Relaxed structures: Ru2Rh

A uniaxial stress strained Ru2Rh along [001]. Positive strain is tensile. Indices refer to the conventional cell of the ordered crystal (C2/c). On the hexagonal axes of the simpler crystal in which Ru and Rh aren't told apart, [001] is of the type <11-23>. The atoms and the rest of the lattice relaxed, so that the only stress is the imposed one.

Ru2Rh (C2/c), relaxed in r2SCAN (VASP):
{"group": "C2/c", "cell": {"a": 8.119, "b": 4.691, "c": 5.076, "beta": 122.42}, "sites": [["Rh", "4e", 0, 0.0841, 0.25], ["Ru", "8f", 0.1664, 0.4172, 0.7505]]}

Ru2Rh (C2/c), -2.4% uniaxial strain along [001], relaxed in r2SCAN (VASP):
{"group": "C2/c", "cell": {"a": 8.097, "b": 4.715, "c": 4.954, "beta": 121.23}, "sites": [["Rh", "4e", 0, 0.0846, 0.75], ["Ru", "8f", 0.1664, 0.4165, 0.2506]]}

Ru2Rh (C2/c), -2.4% uniaxial strain along [001], relaxed in LDA (GPAW):
{"group": "C2/c", "cell": {"a": 7.991, "b": 4.653, "c": 4.892, "beta": 121.22}, "sites": [["Rh", "4e", 0, 0.0847, 0.75], ["Ru", "8f", 0.1663, 0.4166, 0.2506]]}

Ru2Rh (C2/c), -1.2% uniaxial strain along [001], relaxed in r2SCAN (VASP):
{"group": "C2/c", "cell": {"a": 8.108, "b": 4.702, "c": 5.015, "beta": 121.84}, "sites": [["Rh", "4e", 0, 0.0842, 0.75], ["Ru", "8f", 0.1664, 0.417, 0.2506]]}

Ru2Rh (C2/c), -1.2% uniaxial strain along [001], relaxed in LDA (GPAW):
{"group": "C2/c", "cell": {"a": 8.002, "b": 4.641, "c": 4.952, "beta": 121.82}, "sites": [["Rh", "4e", 0, 0.0842, 0.75], ["Ru", "8f", 0.1663, 0.417, 0.2505]]}

Ru2Rh (C2/c), +1.2% uniaxial strain along [001], relaxed in r2SCAN (VASP):
{"group": "C2/c", "cell": {"a": 8.132, "b": 4.68, "c": 5.137, "beta": 122.98}, "sites": [["Rh", "4e", 0, 0.0843, 0.25], ["Ru", "8f", 0.1666, 0.4172, 0.7505]]}

Ru2Rh (C2/c), +1.2% uniaxial strain along [001], relaxed in LDA (GPAW):
{"group": "C2/c", "cell": {"a": 8.027, "b": 4.619, "c": 5.072, "beta": 122.95}, "sites": [["Rh", "4e", 0, 0.0842, 0.25], ["Ru", "8f", 0.1665, 0.4172, 0.7505]]}

Ru2Rh (C2/c), +2.4% uniaxial strain along [001], relaxed in r2SCAN (VASP):
{"group": "C2/c", "cell": {"a": 8.145, "b": 4.669, "c": 5.198, "beta": 123.52}, "sites": [["Rh", "4e", 0, 0.0848, 0.25], ["Ru", "8f", 0.1667, 0.417, 0.7505]]}

Ru2Rh (C2/c), +2.4% uniaxial strain along [001], relaxed in LDA (GPAW):
{"group": "C2/c", "cell": {"a": 8.039, "b": 4.608, "c": 5.132, "beta": 123.49}, "sites": [["Rh", "4e", 0, 0.0847, 0.25], ["Ru", "8f", 0.1666, 0.417, 0.7505]]}

Ru2Rh (C2/c), +2.4% uniaxial strain along [001], other dimensions held, relaxed in r2SCAN (VASP):
{"group": "C2/c", "cell": {"a": 8.176, "b": 4.691, "c": 5.198, "beta": 123.04}, "sites": [["Rh", "4e", 0, 0.0844, 0.25], ["Ru", "8f", 0.1666, 0.4172, 0.7505]]}

Ru2Rh (C2/c), +2.4% uniaxial strain along [001], other dimensions held, relaxed in LDA (GPAW):
{"group": "C2/c", "cell": {"a": 8.07, "b": 4.63, "c": 5.132, "beta": 123.01}, "sites": [["Rh", "4e", 0, 0.0844, 0.25], ["Ru", "8f", 0.1665, 0.4172, 0.7505]]}
